Relaxed structures: TiMo2S8

Hydrostatic pressure was applied to TiMo2S8. The atoms and the lattice relaxed at each pressure.

TiMo2S8 (P-3m1), unstable to distortion according to a learned potential, relaxed in rev-vdW-DF2 (Quantum ESPRESSO):
{"group": "P-3m1", "cell": {"a": 7.082, "c": 5.952}, "sites": [["Mo", "2d", "1/3", "2/3", 0.3295], ["S", "2d", "1/3", "2/3", 0.687], ["S", "6i", 0.1579, 0.3158, 0.2387], ["Ti", "1a", 0, 0, 0]]}

TiMo2S8 (P-3m1), unstable to distortion according to a learned potential, relaxed in HSE06+D3(BJ) (VASP):
{"group": "P-3m1", "cell": {"a": 6.99, "c": 5.705}, "sites": [["Mo", "2d", "1/3", "2/3", 0.3343], ["S", "2d", "1/3", "2/3", 0.6998], ["S", "6i", 0.1573, 0.3146, 0.2461], ["Ti", "1a", 0, 0, 0]]}

TiMo2S8 (P-3m1), at 1 GPa, relaxed in r2SCAN+D3(BJ) (VASP):
{"group": "P-3m1", "cell": {"a": 7.044, "c": 5.781}, "sites": [["Mo", "2d", "1/3", "2/3", 0.3343], ["S", "2d", "1/3", "2/3", 0.6993], ["S", "6i", 0.158, 0.3159, 0.2436], ["Ti", "1a", 0, 0, 0]]}

TiMo2S8 (P-3m1), at 1 GPa, relaxed in rev-vdW-DF2 (Quantum ESPRESSO):
{"group": "P-3m1", "cell": {"a": 7.078, "c": 5.694}, "sites": [["Mo", "2d", "1/3", "2/3", 0.3372], ["S", "2d", "1/3", "2/3", 0.711], ["S", "6i", 0.1573, 0.3147, 0.2482], ["Ti", "1a", 0, 0, 0]]}

TiMo2S8 (P-3m1), at 1 GPa, relaxed in HSE06+D3(BJ) (VASP):
{"group": "P-3m1", "cell": {"a": 6.977, "c": 5.553}, "sites": [["Mo", "2d", "1/3", "2/3", 0.3387], ["S", "2d", "1/3", "2/3", 0.7144], ["S", "6i", 0.1569, 0.3138, 0.2518], ["Ti", "1a", 0, 0, 0]]}

TiMo2S8 (P-3m1), at 2 GPa, relaxed in r2SCAN+D3(BJ) (VASP):
{"group": "P-3m1", "cell": {"a": 7.035, "c": 5.622}, "sites": [["Mo", "2d", "1/3", "2/3", 0.3383], ["S", "2d", "1/3", "2/3", 0.7137], ["S", "6i", 0.1575, 0.3151, 0.2493], ["Ti", "1a", 0, 0, 0]]}

TiMo2S8 (P-3m1), at 2 GPa, relaxed in rev-vdW-DF2 (Quantum ESPRESSO):
{"group": "P-3m1", "cell": {"a": 7.081, "c": 5.483}, "sites": [["Mo", "2d", "1/3", "2/3", 0.3405], ["S", "2d", "1/3", "2/3", 0.7292], ["S", "6i", 0.1568, 0.3135, 0.2558], ["Ti", "1a", 0, 0, 0]]}

TiMo2S8 (P-3m1), at 2 GPa, relaxed in HSE06+D3(BJ) (VASP):
{"group": "P-3m1", "cell": {"a": 6.971, "c": 5.406}, "sites": [["Mo", "2d", "1/3", "2/3", 0.3411], ["S", "2d", "1/3", "2/3", 0.7274], ["S", "6i", 0.1565, 0.313, 0.2571], ["Ti", "1a", 0, 0, 0]]}

TiMo2S8 (P-3m1), at 3 GPa, relaxed in r2SCAN+D3(BJ) (VASP) (doubtful: the cell's symmetry or starting geometry may have kept it from a lower structure):
{"group": "P-3m1", "cell": {"a": 7.251, "c": 4.681}, "sites": [["Mo", "2d", "1/3", "2/3", 0.3009], ["S", "2d", "1/3", "2/3", 0.7827], ["S", "6i", 0.1559, 0.3118, 0.2779], ["Ti", "1a", 0, 0, 0]]}

TiMo2S8 (P-3m1), at 3 GPa, relaxed in rev-vdW-DF2 (Quantum ESPRESSO):
{"group": "P-3m1", "cell": {"a": 7.278, "c": 4.675}, "sites": [["Mo", "2d", "1/3", "2/3", 0.3007], ["S", "2d", "1/3", "2/3", 0.7872], ["S", "6i", 0.1552, 0.3104, 0.2798], ["Ti", "1a", 0, 0, 0]]}

TiMo2S8 (P-3m1), at 3 GPa, relaxed in HSE06+D3(BJ) (VASP) (doubtful: the cell's symmetry or starting geometry may have kept it from a lower structure):
{"group": "P-3m1", "cell": {"a": 7.122, "c": 4.635}, "sites": [["Mo", "2d", "1/3", "2/3", 0.3116], ["S", "2d", "1/3", "2/3", 0.7899], ["S", "6i", 0.1549, 0.3097, 0.2833], ["Ti", "1a", 0, 0, 0]]}
